Relaxed structures: Nb2CN

The C and N atoms of Nb2CN were arranged in different patterns on the sites that they share. All patterns used one cell of 12 atoms with 6 of these sites, and the atoms and the lattice relaxed.

Nb2CN (Pmm2), relaxed in PBEsol (VASP):
{"group": "Pmm2", "cell": {"a": 3.128, "b": 4.39, "c": 9.42}, "sites": [["C", "1a", 0, 0, 0.0016], ["C", "1a", 0, 0, 0.3317], ["C", "1d", 0.5, 0.5, 0.8328], ["N", "1a", 0, 0, 0.6639], ["N", "1d", 0.5, 0.5, 0.1667], ["N", "1d", 0.5, 0.5, 0.5036], ["Nb", "1b", 0, 0.5, 0.3379], ["Nb", "1b", 0, 0.5, 0.6737], ["Nb", "1b", 0, 0.5, 0.9927], ["Nb", "1c", 0.5, 0, 0.1693], ["Nb", "1c", 0.5, 0, 0.4893], ["Nb", "1c", 0.5, 0, 0.8368]]}

Nb2CN (Pmmm), P4/mmm order, relaxed in PBEsol (VASP):
{"group": "Pmmm", "cell": {"a": 3.109, "b": 3.129, "c": 4.418}, "sites": [["C", "1a", 0, 0, 0], ["N", "1h", 0.5, 0.5, 0.5], ["Nb", "1c", 0, 0, 0.5], ["Nb", "1f", 0.5, 0.5, 0]]}

Nb2CN (Pmmm), Pmmm order, unstable to distortion according to a learned potential, relaxed in PBEsol (VASP):
{"group": "Pmmm", "cell": {"a": 3.128, "b": 4.414, "c": 9.346}, "sites": [["C", "1f", 0.5, 0.5, 0], ["C", "2q", 0, 0, 0.1687], ["N", "1c", 0, 0, 0.5], ["N", "2t", 0.5, 0.5, 0.3346], ["Nb", "1b", 0.5, 0, 0], ["Nb", "1g", 0, 0.5, 0.5], ["Nb", "2r", 0, 0.5, 0.1651], ["Nb", "2s", 0.5, 0, 0.3333]]}
